Relaxed structures: Fe5Pt4Ni4

Hydrostatic pressure was applied to Fe5Pt4Ni4. The atoms and the lattice relaxed at each pressure.

Fe5Pt4Ni4 (I4/m), at 2 GPa, spin-polarized, relaxed in PBEsol (VASP):
{"group": "I4/m", "cell": {"a": 9.406, "c": 3.606}, "sites": [["Fe", "2a", 0, 0, 0], ["Fe", "8h", 0.04, 0.8008, 0.5], ["Ni", "8h", 0.074, 0.6103, 0], ["Pt", "8h", 0.1456, 0.2297, 0]]}

Fe5Pt4Ni4 (I4/m), at 4 GPa, spin-polarized, relaxed in PBEsol (VASP):
{"group": "I4/m", "cell": {"a": 9.375, "c": 3.598}, "sites": [["Fe", "2a", 0, 0, 0], ["Fe", "8h", 0.0398, 0.8012, 0.5], ["Ni", "8h", 0.0741, 0.6103, 0], ["Pt", "8h", 0.1456, 0.2297, 0]]}

Fe5Pt4Ni4 (I4/m), at 8 GPa, spin-polarized, relaxed in PBEsol (VASP):
{"group": "I4/m", "cell": {"a": 9.316, "c": 3.584}, "sites": [["Fe", "2a", 0, 0, 0], ["Fe", "8h", 0.0396, 0.8018, 0.5], ["Ni", "8h", 0.0743, 0.6101, 0], ["Pt", "8h", 0.1458, 0.2297, 0]]}
